Relaxed structures: Y2AuCuSb4

One point defect at a time was put into Y2AuCuSb4: Y-on-Cu antisite; Cu-on-Y antisite; Au-on-Sb antisite (site 3 of 3). The perfect cell has 32 atoms. Its lattice was held, and the atoms relaxed.

A neutral Y-on-Cu antisite in Y2AuCuSb4 (P-4m2), 32-atom cell, relaxed in PBEsol (VASP):
{"group": "I-4m2", "cell": {"a": 8.589, "c": 19.665}, "sites": [["Au", "8h", 0.2483, 0.2517, 0.25], ["Cu", "2d", 0, 0.5, 0.75], ["Cu", "4e", 0, 0, 0.249], ["Sb", "2a", 0, 0, 0], ["Sb", "2b", 0, 0, 0.5], ["Sb", "4f", 0, 0.5, 0.0004], ["Sb", "8g", 0.2485, 0.2485, 0.5], ["Sb", "8i", 0, 0.2383, 0.3446], ["Sb", "8i", 0, 0.2518, 0.8379], ["Y", "2c", 0, 0.5, 0.25], ["Y", "8i", 0, 0.2395, 0.1191], ["Y", "8i", 0, 0.2556, 0.6202]]}

A neutral Cu-on-Y antisite in Y2AuCuSb4 (P-4m2), 32-atom cell, relaxed in PBEsol (VASP):
32
Lattice="0 8.5894 0 -8.5894 0 0 4.2947 4.2947 9.8325" pbc="T T T"
Sb -6.44 2.147 0.063
Sb -2.15 2.147 0.063
Sb 0 4.292 0.056
Sb 0 8.592 0.056
Y -6.425 4.293 2.476
Y -2.164 4.293 2.476
Y -6.425 8.591 2.476
Y -2.164 8.591 2.476
Sb 0 6.442 3.043
Sb -4.295 2.147 3.211
Sb 0 2.147 3.273
Sb -4.295 6.442 3.278
Au 0 4.524 4.924
Au 0 8.36 4.924
Au -4.295 4.293 5.029
Cu -2.145 6.442 5.012
Cu 2.145 6.442 5.012
Au -4.295 8.591 5.029
Cu -6.301 10.737 4.972
Cu -2.289 10.737 4.972
Cu 0 10.737 5.964
Sb -2.084 4.229 6.719
Sb 2.084 4.229 6.719
Sb -2.084 8.655 6.719
Sb 2.084 8.655 6.719
Y -4.295 6.442 7.417
Y 0 6.442 7.476
Y -4.295 10.737 7.47
Sb 0 8.609 9.829
Sb -2.125 10.737 9.818
Sb 2.125 10.737 9.818
Sb 0 12.864 9.829

A neutral Au-on-Sb antisite (site 3 of 3) in Y2AuCuSb4 (P-4m2), 32-atom cell, relaxed in PBEsol (VASP):
32
Lattice="0 8.5894 0 -8.5894 0 0 4.2947 4.2947 9.8325" pbc="T T T"
Sb -4.295 0.019 0.028
Sb -6.459 2.147 0.043
Sb -2.13 2.147 0.043
Sb -4.295 4.275 0.028
Sb 0 4.304 0.026
Sb -6.443 6.442 0.017
Sb -2.147 6.442 0.017
Sb 0 8.58 0.026
Y -6.432 4.324 2.461
Y -2.158 4.324 2.461
Y -6.432 8.561 2.461
Y -2.158 8.561 2.461
Au 0 2.147 2.906
Sb -4.295 6.442 3.113
Sb -4.295 2.147 3.299
Sb 0 6.442 3.324
Cu -1.998 2.147 4.849
Cu 1.998 2.147 4.849
Au 0 4.116 4.84
Au 0 8.768 4.84
Au -4.295 4.38 4.943
Cu -6.37 6.442 4.946
Cu -2.219 6.442 4.946
Au -4.295 8.504 4.943
Sb -2.114 4.274 6.607
Sb 2.114 4.274 6.607
Sb -2.114 8.611 6.607
Sb 2.114 8.611 6.607
Y -4.295 6.442 7.422
Y 0 6.442 7.417
Y -4.295 10.737 7.407
Y 0 10.737 7.445
